Trigonal CaMg4O5 from first principles

The starting structure is that of MgO (Fm-3m), with 1/5 of the Mg replaced by Ca in one ordered arrangement.

VASP relaxed the cell in PBEsol, with PBE PAW potentials (O, Mg, Ca_sv), a 520 eV cutoff, Gaussian smearing of 0.02 eV. A copy was also relaxed with the machine-learned potential MACE-MPA-0+D3(BJ).

Computing times, on virtual CPUs of a shared server
Method | k-points | One run
PBEsol (VASP) | 9×9×9 | 3 min on 1 CPU
LAK (VASP) | 9×9×9 | 11 min on 1 CPU
B3LYP (VASP) | 5×5×5 | 9.2 min on 16 CPUs
MACE-MPA-0+D3(BJ) | n/a | under 1 s on 1 CPU
One run is the wall time to compute the 10-atom cell from scratch, at fixed geometry with those k-points, plus any analysis of its bands, orbitals and charges, which differs between methods.

Formation energy (eV/atom): PBEsol gives −2.817, MACE-MPA-0+D3(BJ) gives −2.975
Bulk modulus (GPa): PBEsol gives 148, MACE-MPA-0+D3(BJ) gives 151
Shear modulus (GPa): PBEsol gives 108, MACE-MPA-0+D3(BJ) gives 110

At 0 K, PBEsol finds no imaginary vibration at the zone centre.

The crystal is trigonal (R-3m). Its primitive cell in extended XYZ format, in Å:
10
Lattice="-1.5292 2.6486 0 3.0583 0 0 -1.5292 -0.8829 -12.5281" pbc="T T T"
O 0 1.766 -1.462
O 0 0 -3.857
O -1.529 0.883 -6.264
O 0 1.766 -8.671
O 0 0 -11.066
Mg 1.529 0.883 -2.654
Mg 0 1.766 -5.061
Mg 0 0 -7.467
Mg -1.529 0.883 -9.874
Ca 0 0 0

Ca has 6 O at 2.29 Å; Mg has 6 O at 2.13 to 2.14 Å.